Relaxed structures: Na4SeSO8

In Na4SeSO8, one O atom in 16 (4-fold site) was replaced by N, F or Cl. All runs used one cell of 28 atoms, in which the atoms and the lattice relaxed.

N substituting for O (4-fold site) in Na4SeSO8 (F222), 1 in 16, spin-polarized, relaxed in r2SCAN:
28
Lattice="-6.0203 -0.0419 0.0269 -0.0071 -5.0032 -6.2352 -0.0633 -4.9624 6.2022" pbc="T T T"
O -5.399 -6.61 -3.895
O -0.651 -3.388 -3.936
Na -1.519 -5.651 -3.119
Na -4.537 -4.381 -3.126
S -1.508 -2.508 -3.101
O -3.641 -6.69 -2.264
O -2.397 -3.384 -2.292
N -2.096 -9.015 -1.006
O -0.989 -5.969 -0.913
O -5.051 -4.084 -0.915
O -4.07 -1.077 -0.796
Na -6.076 -8.118 0.012
Na -3.06 -6.79 0.034
Se -6.042 -5.02 0.003
Na -3.043 -3.145 -0.028
Na -0.035 -1.854 0.042
Se -3.059 -0.037 0.001
O -0.968 -3.945 0.841
O -4.057 -8.964 0.861
O -2.077 -1.007 0.911
O -5.13 -6.003 0.957
O -3.711 -3.383 2.223
O -2.397 -6.566 2.253
Na -1.537 -4.343 2.989
S -4.525 -2.527 3.124
Na -4.552 -5.665 3.167
O -0.725 -6.612 3.969
O -5.362 -3.424 3.963

N substituting for O (4-fold site) in Na4SeSO8 (F222), 1 in 16, spin-polarized, relaxed in PBEsol:
28
Lattice="-6.0422 -0.044 0.0265 -0.0092 -5.0411 -6.2661 -0.0646 -4.9874 6.2228" pbc="T T T"
O -0.653 -3.407 -3.956
O -5.411 -6.645 -3.909
Na -1.523 -5.685 -3.136
Na -4.557 -4.41 -3.148
S -1.519 -2.528 -3.115
O -3.643 -6.761 -2.273
O -2.411 -3.415 -2.306
N -2.105 -9.063 -1.02
O -0.999 -6.002 -0.918
O -5.066 -4.113 -0.927
O -4.078 -1.088 -0.808
Na -0.067 -8.127 -0.031
Na -3.071 -6.846 0.033
Se -6.063 -5.051 0
Na -3.05 -3.162 -0.036
Na -0.028 -1.859 0.045
O -4.087 -9.027 0.849
O -0.965 -3.964 0.849
O -2.077 -1.005 0.912
O -5.146 -6.045 0.956
O -3.73 -3.405 2.219
O -2.415 -6.607 2.259
Na -1.556 -4.373 3.004
S -4.539 -2.548 3.134
Na -4.578 -5.696 3.174
O -0.736 -6.653 3.985
O -5.389 -3.449 3.969
Se -3.131 -5.017 6.211

F substituting for O (4-fold site) in Na4SeSO8 (F222), 1 in 16, spin-polarized, relaxed in r2SCAN:
28
Lattice="-6.1135 -0.1419 0.0087 -0.1096 -5.0049 -6.1392 -0.1287 -5.0111 6.1436" pbc="T T T"
O -5.617 -6.763 -3.864
O -0.709 -3.361 -3.867
Na -1.639 -5.641 -3.104
Na -4.691 -4.492 -3.092
O -3.826 -6.711 -2.272
O -2.486 -3.418 -2.257
F -1.984 -8.723 -0.886
O -1.102 -5.954 -0.897
O -5.261 -4.163 -0.896
O -4.293 -1.292 -0.773
Se -3.187 -0.214 -0.112
Na -3.172 -6.977 -0.021
Se -6.222 -5.144 0.011
Na -3.16 -3.335 -0.01
Na -6.226 -8.22 0.05
Na -0.156 -1.93 0.051
O -4.223 -9.124 0.834
O -5.272 -6.153 0.9
O -1.029 -4.013 0.943
O -2.182 -1.116 0.851
O -2.602 -6.666 2.214
O -3.766 -3.49 2.213
S -1.753 -7.521 3.081
Na -4.757 -5.814 3.097
Na -1.616 -4.309 3.127
S -4.595 -2.614 3.08
O -0.965 -6.609 3.955
O -5.381 -3.509 3.969

F substituting for O (4-fold site) in Na4SeSO8 (F222), 1 in 16, spin-polarized, relaxed in PBEsol:
28
Lattice="-6.1322 -0.136 0.0072 -0.106 -5.0358 -6.1701 -0.1218 -5.049 6.1802" pbc="T T T"
O -5.628 -6.81 -3.883
O -0.702 -3.373 -3.885
Na -1.639 -5.673 -3.113
Na -4.706 -4.524 -3.105
O -3.838 -6.749 -2.273
O -2.492 -3.448 -2.271
F -1.993 -8.788 -0.897
O -1.094 -6.002 -0.903
O -5.269 -4.182 -0.9
O -4.288 -1.288 -0.793
Se -3.186 -0.204 -0.106
Na -6.237 -8.268 0.049
Na -3.178 -7.021 -0.014
Se -6.236 -5.172 0.01
Na -3.166 -3.337 -0.01
Na -0.147 -1.942 0.051
O -4.236 -9.185 0.85
O -5.281 -6.183 0.911
O -1.036 -4.04 0.943
O -2.184 -1.118 0.869
O -2.609 -6.72 2.23
O -3.76 -3.503 2.229
S -1.753 -7.576 3.104
Na -4.757 -5.846 3.114
Na -1.615 -4.348 3.135
S -4.603 -2.63 3.099
O -0.972 -6.654 3.988
O -5.392 -3.537 3.987

Cl substituting for O (4-fold site) in Na4SeSO8 (F222), 1 in 16, spin-polarized, relaxed in r2SCAN:
28
Lattice="-6.2686 -0.1614 0.0906 -0.0392 -5.3032 -5.9894 -0.2251 -5.3061 5.9924" pbc="T T T"
O -0.538 -3.818 -3.624
O -5.816 -7.077 -3.482
Na -1.591 -6.049 -2.953
S -1.55 -2.924 -3.005
S -4.677 -7.827 -2.907
Na -4.708 -4.737 -2.86
O -3.704 -6.835 -2.371
O -2.557 -3.769 -2.311
O -0.925 -1.997 -2.034
O -5.087 -8.713 -1.787
O -0.88 -6.301 -0.724
O -4.478 -1.261 -0.746
O -5.336 -4.405 -0.633
Na -3.362 -7.54 -0.134
Na -3.238 -3.291 -0.138
Se -3.306 -0.252 -0.083
Na -0.125 -2.13 0.203
Se -6.254 -5.427 0.272
Na -6.254 -8.525 0.36
O -2.284 -1.223 0.793
O -4.292 -9.743 0.912
O -1 -4.353 1.119
O -5.247 -6.343 1.232
O -2.407 -7.418 1.919
O -4.041 -3.369 2.023
Na -2.815 -5.237 2.344
Na -5.966 -5.644 3.474
Cl -1.709 -4.049 4.511

Cl substituting for O (4-fold site) in Na4SeSO8 (F222), 1 in 16, spin-polarized, relaxed in PBEsol:
28
Lattice="-6.2905 -0.1619 0.0799 -0.05 -5.3243 -6.0236 -0.2151 -5.3279 6.0267" pbc="T T T"
O -0.543 -3.825 -3.647
O -5.834 -7.115 -3.523
Na -1.603 -6.08 -2.97
S -1.562 -2.93 -3.021
S -4.699 -7.876 -2.932
Na -4.731 -4.771 -2.89
O -3.729 -6.884 -2.369
O -2.569 -3.784 -2.322
O -0.935 -1.995 -2.046
O -5.133 -8.775 -1.821
O -4.49 -1.25 -0.766
O -0.882 -6.333 -0.729
O -5.356 -4.417 -0.654
Na -3.263 -3.283 -0.152
Na -3.378 -7.567 -0.123
Se -3.313 -0.233 -0.095
Na -0.129 -2.133 0.2
Se -6.273 -5.45 0.259
Na -6.283 -8.564 0.351
O -2.298 -1.218 0.798
O -4.308 -9.76 0.906
O -0.997 -4.368 1.127
O -5.259 -6.372 1.222
O -2.417 -7.442 1.934
O -4.032 -3.394 2.031
Na -2.794 -5.253 2.358
Na -5.97 -5.678 3.479
Cl -1.714 -4.074 4.545
